Relaxed structures: InAlB4N6

In InAlB4N6, one Al atom in 4 was replaced by Zn, Ga or Pb. All runs used one cell of 48 atoms, in which the atoms and the lattice relaxed.

InAlB4N6 (P3m1), relaxed in r2SCAN+rVV10:
{"group": "P3m1", "cell": {"a": 2.798, "c": 14.188}, "sites": [["Al", "1b", "1/3", "2/3", 0.8202], ["B", "1b", "1/3", "2/3", 0.5035], ["B", "1c", "2/3", "1/3", 0.357], ["B", "1c", "2/3", "1/3", 0.6503], ["B", "1c", "2/3", "1/3", 0.9805], ["In", "1b", "1/3", "2/3", 0.1684], ["N", "1b", "1/3", "2/3", 0.0168], ["N", "1b", "1/3", "2/3", 0.3956], ["N", "1b", "1/3", "2/3", 0.6887], ["N", "1c", "2/3", "1/3", 0.2528], ["N", "1c", "2/3", "1/3", 0.5422], ["N", "1c", "2/3", "1/3", 0.8739]]}

Zn substituting for Al in InAlB4N6 (P3m1), 1 in 4, relaxed in r2SCAN:
{"group": "P3m1", "cell": {"a": 5.573, "c": 14.319}, "sites": [["Al", "3d", 0.0011, 0.5005, 0.1786], ["B", "1a", 0, 0, 0.4961], ["B", "1c", "2/3", "1/3", 0.0194], ["B", "1c", "2/3", "1/3", 0.3484], ["B", "1c", "2/3", "1/3", 0.6417], ["B", "3d", 0.0012, 0.5006, 0.4957], ["B", "3d", 0.1647, 0.3295, 0.3504], ["B", "3d", 0.1665, 0.333, 0.0204], ["B", "3d", 0.1666, 0.3333, 0.642], ["In", "1a", 0, 0, 0.8345], ["In", "3d", 0.5002, 0.0003, 0.8334], ["N", "1a", 0, 0, 0.32], ["N", "1a", 0, 0, 0.6045], ["N", "1a", 0, 0, 0.9828], ["N", "1c", "2/3", "1/3", 0.1241], ["N", "1c", "2/3", "1/3", 0.458], ["N", "1c", "2/3", "1/3", 0.7458], ["N", "3d", 0.1663, 0.3325, 0.7462], ["N", "3d", 0.1678, 0.3355, 0.4593], ["N", "3d", 0.1704, 0.3408, 0.1221], ["N", "3d", 0.5001, 0.0002, 0.6044], ["N", "3d", 0.5003, 0.0007, 0.3117], ["N", "3d", 0.5006, 0.0013, 0.9816], ["Zn", "1a", 0, 0, 0.1875]]}

Zn substituting for Al in InAlB4N6 (P3m1), 1 in 4, relaxed in PBEsol:
{"group": "P3m1", "cell": {"a": 5.549, "c": 14.336}, "sites": [["Al", "3d", 0.0012, 0.5006, 0.1792], ["B", "1a", 0, 0, 0.4958], ["B", "1c", "2/3", "1/3", 0.0188], ["B", "1c", "2/3", "1/3", 0.3487], ["B", "1c", "2/3", "1/3", 0.6411], ["B", "3d", 0.001, 0.5005, 0.4956], ["B", "3d", 0.1651, 0.3301, 0.3505], ["B", "3d", 0.1664, 0.3329, 0.0196], ["B", "3d", 0.1666, 0.3332, 0.6413], ["In", "1a", 0, 0, 0.8347], ["In", "3d", 0.5002, 0.0003, 0.8337], ["N", "1a", 0, 0, 0.3204], ["N", "1a", 0, 0, 0.6044], ["N", "1a", 0, 0, 0.983], ["N", "1c", "2/3", "1/3", 0.1235], ["N", "1c", "2/3", "1/3", 0.4584], ["N", "1c", "2/3", "1/3", 0.7453], ["N", "3d", 0.1663, 0.3326, 0.7457], ["N", "3d", 0.1677, 0.3354, 0.4596], ["N", "3d", 0.1698, 0.3395, 0.1216], ["N", "3d", 0.5001, 0.0002, 0.6043], ["N", "3d", 0.5002, 0.0003, 0.3127], ["N", "3d", 0.5005, 0.0009, 0.982], ["Zn", "1a", 0, 0, 0.1881]]}

Zn substituting for Al in InAlB4N6 (P3m1), 1 in 4, relaxed in r2SCAN+rVV10:
{"group": "P3m1", "cell": {"a": 5.562, "c": 14.31}, "sites": [["Al", "3d", 0.0011, 0.5006, 0.1787], ["B", "1a", 0, 0, 0.4961], ["B", "1c", "2/3", "1/3", 0.0193], ["B", "1c", "2/3", "1/3", 0.3484], ["B", "1c", "2/3", "1/3", 0.6417], ["B", "3d", 0.0012, 0.5006, 0.4957], ["B", "3d", 0.1648, 0.3296, 0.3503], ["B", "3d", 0.1665, 0.3329, 0.0203], ["B", "3d", 0.1666, 0.3333, 0.6419], ["In", "1a", 0, 0, 0.8346], ["In", "3d", 0.5002, 0.0003, 0.8335], ["N", "1a", 0, 0, 0.32], ["N", "1a", 0, 0, 0.6045], ["N", "1a", 0, 0, 0.9828], ["N", "1c", "2/3", "1/3", 0.1241], ["N", "1c", "2/3", "1/3", 0.458], ["N", "1c", "2/3", "1/3", 0.7458], ["N", "3d", 0.1663, 0.3325, 0.7462], ["N", "3d", 0.1678, 0.3355, 0.4593], ["N", "3d", 0.1703, 0.3406, 0.122], ["N", "3d", 0.5001, 0.0002, 0.6044], ["N", "3d", 0.5003, 0.0006, 0.3117], ["N", "3d", 0.5006, 0.0012, 0.9816], ["Zn", "1a", 0, 0, 0.1876]]}

Ga substituting for Al in InAlB4N6 (P3m1), 1 in 4, relaxed in r2SCAN:
{"group": "P3m1", "cell": {"a": 5.609, "c": 14.232}, "sites": [["Al", "3d", 0.5001, 0.0001, 0.1793], ["B", "1a", 0, 0, 0.4972], ["B", "1c", "2/3", "1/3", 0.0189], ["B", "1c", "2/3", "1/3", 0.35], ["B", "1c", "2/3", "1/3", 0.6431], ["B", "3d", 0.0003, 0.5002, 0.497], ["B", "3d", 0.1666, 0.3332, 0.0186], ["B", "3d", 0.1667, 0.3333, 0.6432], ["B", "3d", 0.1671, 0.3341, 0.3508], ["Ga", "1a", 0, 0, 0.1827], ["In", "1a", 0, 0, 0.8314], ["In", "3d", 0.5001, 0.0002, 0.831], ["N", "1a", 0, 0, 0.3154], ["N", "1a", 0, 0, 0.6045], ["N", "1a", 0, 0, 0.9828], ["N", "1c", "2/3", "1/3", 0.1257], ["N", "1c", "2/3", "1/3", 0.4579], ["N", "1c", "2/3", "1/3", 0.7469], ["N", "3d", 0.0001, 0.5001, 0.3114], ["N", "3d", 0.1665, 0.3331, 0.747], ["N", "3d", 0.1672, 0.3343, 0.4584], ["N", "3d", 0.1694, 0.3388, 0.1244], ["N", "3d", 0.5, 0.0001, 0.6045], ["N", "3d", 0.5002, 0.0004, 0.9822]]}

Ga substituting for Al in InAlB4N6 (P3m1), 1 in 4, relaxed in PBEsol:
{"group": "P3m1", "cell": {"a": 5.586, "c": 14.251}, "sites": [["Al", "3d", 0.5001, 0.0001, 0.1799], ["B", "1a", 0, 0, 0.497], ["B", "1c", "2/3", "1/3", 0.0182], ["B", "1c", "2/3", "1/3", 0.3502], ["B", "1c", "2/3", "1/3", 0.6426], ["B", "3d", 0.0002, 0.5001, 0.4969], ["B", "3d", 0.1666, 0.3331, 0.0179], ["B", "3d", 0.1667, 0.3333, 0.6426], ["B", "3d", 0.1671, 0.3342, 0.3509], ["Ga", "1a", 0, 0, 0.1831], ["In", "1a", 0, 0, 0.8316], ["In", "3d", 0.5001, 0.0001, 0.8313], ["N", "1a", 0, 0, 0.3162], ["N", "1a", 0, 0, 0.6045], ["N", "1a", 0, 0, 0.983], ["N", "1c", "2/3", "1/3", 0.1251], ["N", "1c", "2/3", "1/3", 0.4583], ["N", "1c", "2/3", "1/3", 0.7463], ["N", "3d", 0.0002, 0.5001, 0.3124], ["N", "3d", 0.1666, 0.3331, 0.7465], ["N", "3d", 0.1671, 0.3342, 0.4588], ["N", "3d", 0.1693, 0.3385, 0.1238], ["N", "3d", 0.5, 0.0001, 0.6045], ["N", "3d", 0.5002, 0.0004, 0.9824]]}

Ga substituting for Al in InAlB4N6 (P3m1), 1 in 4, relaxed in r2SCAN+rVV10:
{"group": "P3m1", "cell": {"a": 5.599, "c": 14.222}, "sites": [["Al", "3d", 0.5001, 0.0001, 0.1794], ["B", "1a", 0, 0, 0.4972], ["B", "1c", "2/3", "1/3", 0.0188], ["B", "1c", "2/3", "1/3", 0.3499], ["B", "1c", "2/3", "1/3", 0.6431], ["B", "3d", 0.0003, 0.5002, 0.497], ["B", "3d", 0.1666, 0.3332, 0.0185], ["B", "3d", 0.1667, 0.3333, 0.6432], ["B", "3d", 0.1671, 0.3341, 0.3508], ["Ga", "1a", 0, 0, 0.1827], ["In", "1a", 0, 0, 0.8315], ["In", "3d", 0.5001, 0.0002, 0.8312], ["N", "1a", 0, 0, 0.3154], ["N", "1a", 0, 0, 0.6045], ["N", "1a", 0, 0, 0.9828], ["N", "1c", "2/3", "1/3", 0.1256], ["N", "1c", "2/3", "1/3", 0.4579], ["N", "1c", "2/3", "1/3", 0.7469], ["N", "3d", 0.0001, 0.5001, 0.3114], ["N", "3d", 0.1665, 0.3331, 0.747], ["N", "3d", 0.1671, 0.3343, 0.4584], ["N", "3d", 0.1694, 0.3388, 0.1243], ["N", "3d", 0.5, 0.0001, 0.6045], ["N", "3d", 0.5002, 0.0004, 0.9822]]}

Pb substituting for Al in InAlB4N6 (P3m1), 1 in 4, spin-polarized, relaxed in r2SCAN:
{"group": "P3m1", "cell": {"a": 5.642, "c": 14.494}, "sites": [["Al", "3d", 0.5004, 0.0007, 0.1788], ["B", "1a", 0, 0, 0.5006], ["B", "1c", "2/3", "1/3", 0.0159], ["B", "1c", "2/3", "1/3", 0.3523], ["B", "1c", "2/3", "1/3", 0.6428], ["B", "3d", 0.0024, 0.5012, 0.4997], ["B", "3d", 0.1667, 0.3334, 0.6435], ["B", "3d", 0.1685, 0.3371, 0.357], ["B", "3d", 0.1691, 0.3382, 0.0132], ["In", "1a", 0, 0, 0.8286], ["In", "3d", 0.5005, 0.0011, 0.827], ["N", "1a", 0, 0, 0.3333], ["N", "1a", 0, 0, 0.6045], ["N", "1a", 0, 0, 0.9824], ["N", "1c", "2/3", "1/3", 0.1253], ["N", "1c", "2/3", "1/3", 0.4586], ["N", "1c", "2/3", "1/3", 0.7436], ["N", "3d", 0, 0.5, 0.9799], ["N", "3d", 0.0008, 0.5004, 0.3129], ["N", "3d", 0.1662, 0.3324, 0.7446], ["N", "3d", 0.1698, 0.3397, 0.4617], ["N", "3d", 0.1805, 0.361, 0.1183], ["N", "3d", 0.5002, 0.0005, 0.6044], ["Pb", "1a", 0, 0, 0.1889]]}

Pb substituting for Al in InAlB4N6 (P3m1), 1 in 4, spin-polarized, relaxed in PBEsol:
{"group": "P3m1", "cell": {"a": 5.614, "c": 14.512}, "sites": [["Al", "3d", 0.5004, 0.0008, 0.1793], ["B", "1a", 0, 0, 0.5002], ["B", "1c", "2/3", "1/3", 0.0152], ["B", "1c", "2/3", "1/3", 0.3525], ["B", "1c", "2/3", "1/3", 0.6423], ["B", "3d", 0.002, 0.501, 0.4996], ["B", "3d", 0.1666, 0.3332, 0.643], ["B", "3d", 0.1683, 0.3367, 0.3572], ["B", "3d", 0.1689, 0.3378, 0.0122], ["In", "1a", 0, 0, 0.8291], ["In", "3d", 0.5006, 0.0012, 0.8275], ["N", "1a", 0, 0, 0.3345], ["N", "1a", 0, 0, 0.6047], ["N", "1a", 0, 0, 0.982], ["N", "1c", "2/3", "1/3", 0.1241], ["N", "1c", "2/3", "1/3", 0.4592], ["N", "1c", "2/3", "1/3", 0.7433], ["N", "3d", 0.0008, 0.5004, 0.3143], ["N", "3d", 0.1661, 0.3323, 0.7444], ["N", "3d", 0.1697, 0.3394, 0.4623], ["N", "3d", 0.1805, 0.361, 0.1172], ["N", "3d", 0.5, 0, 0.9797], ["N", "3d", 0.5002, 0.0005, 0.6046], ["Pb", "1a", 0, 0, 0.1891]]}

Pb substituting for Al in InAlB4N6 (P3m1), 1 in 4, spin-polarized, relaxed in r2SCAN+rVV10:
{"group": "P3m1", "cell": {"a": 5.63, "c": 14.483}, "sites": [["Al", "3d", 0.5004, 0.0007, 0.1789], ["B", "1a", 0, 0, 0.5005], ["B", "1c", "2/3", "1/3", 0.0157], ["B", "1c", "2/3", "1/3", 0.3522], ["B", "1c", "2/3", "1/3", 0.6428], ["B", "3d", 0.0023, 0.5011, 0.4997], ["B", "3d", 0.1667, 0.3334, 0.6435], ["B", "3d", 0.1685, 0.337, 0.357], ["B", "3d", 0.169, 0.338, 0.013], ["In", "1a", 0, 0, 0.8288], ["In", "3d", 0.5006, 0.0011, 0.8272], ["N", "1a", 0, 0, 0.3334], ["N", "1a", 0, 0, 0.6046], ["N", "1a", 0, 0, 0.9823], ["N", "1c", "2/3", "1/3", 0.1252], ["N", "1c", "2/3", "1/3", 0.4586], ["N", "1c", "2/3", "1/3", 0.7437], ["N", "3d", 0.0008, 0.5004, 0.3129], ["N", "3d", 0.1662, 0.3323, 0.7447], ["N", "3d", 0.1698, 0.3396, 0.4617], ["N", "3d", 0.1805, 0.361, 0.1181], ["N", "3d", 0.5001, 0.0001, 0.9798], ["N", "3d", 0.5002, 0.0005, 0.6044], ["Pb", "1a", 0, 0, 0.1889]]}
